Crystal record: CsRuO3 (P21/c)

CsRuO3 was built from KRuO3 (P21/c) by replacing K by Cs.

Structure relaxed by PBEsol in our DFT code. Also run on that structure: the hybrid HSE06 (VASP).

Computing times, on virtual CPUs of a shared AMD EPYC server
Method | k-points | One run
PBEsol (our DFT code) | 3×4×2 | 90 s on 1 CPU
r2SCAN (VASP) | 3×4×2 | not given
OFR2 (VASP) | 3×4×2 | not given
r2SCAN0 (VASP) | 2×2×1 | not given
HSE06 (VASP) | 2×2×1 | not given
One run is the wall time to compute the 20-atom cell from scratch, at fixed geometry with those k-points, plus any analysis of its bands, orbitals and charges, which differs between methods.

An atom moved by 1.1 Å as the cell relaxed, so its bonds may not be those that it was built with. The cell's proportions changed by 30% as it relaxed. Bulk CsRuO3 was computed with parallel spins. At its relaxed geometry under PBEsol, the lower of two antiparallel starts ends about 60 meV per magnetic atom lower, so the moment, gap and stability given are not the ground state's.

The crystal is monoclinic (P21/c). Its primitive cell in extended XYZ format, in Å:
20
Lattice="6.3802 0 -0.2528 0 5.5443 0 -5.161 0 11.6616" pbc="T T T"
O 1.306 1.406 1.174
O -0.086 4.138 10.235
O 2.494 4.178 4.404
O -1.275 1.366 7.005
O -0.331 3.022 4.934
O 1.55 2.522 6.475
O 4.13 0.25 0.644
O -2.911 5.294 10.765
O 0.229 0.253 4.548
O 0.99 5.291 6.861
O 3.571 3.025 1.03
O -2.352 2.519 10.379
Cs -2.374 4.091 7.725
Cs 3.593 1.453 3.684
Cs 1.013 1.319 9.515
Cs 0.206 4.225 1.894
Ru 0.155 1.384 6.017
Ru 1.064 4.16 5.392
Ru -1.516 4.156 11.223
Ru 2.735 1.388 0.186

Property | PBEsol | HSE06
Band gap (eV) | 0.09 | 2.20
Formation energy (eV/atom) | −1.264 | n/a
Spin moment per atom (μB) | 0.20 | 0.20
Volume per atom (Å³) | 20.26 | n/a

The PBEsol gap is so narrow that the bands may be crossed or inverted. In Quantum ESPRESSO, PBEsol converged to another spin state. The machine-learned potential MACE-MPA-0+D3(BJ) has no result, as it relaxes the parent to another structure.

At 0 K, PBEsol finds no imaginary vibration at the zone centre.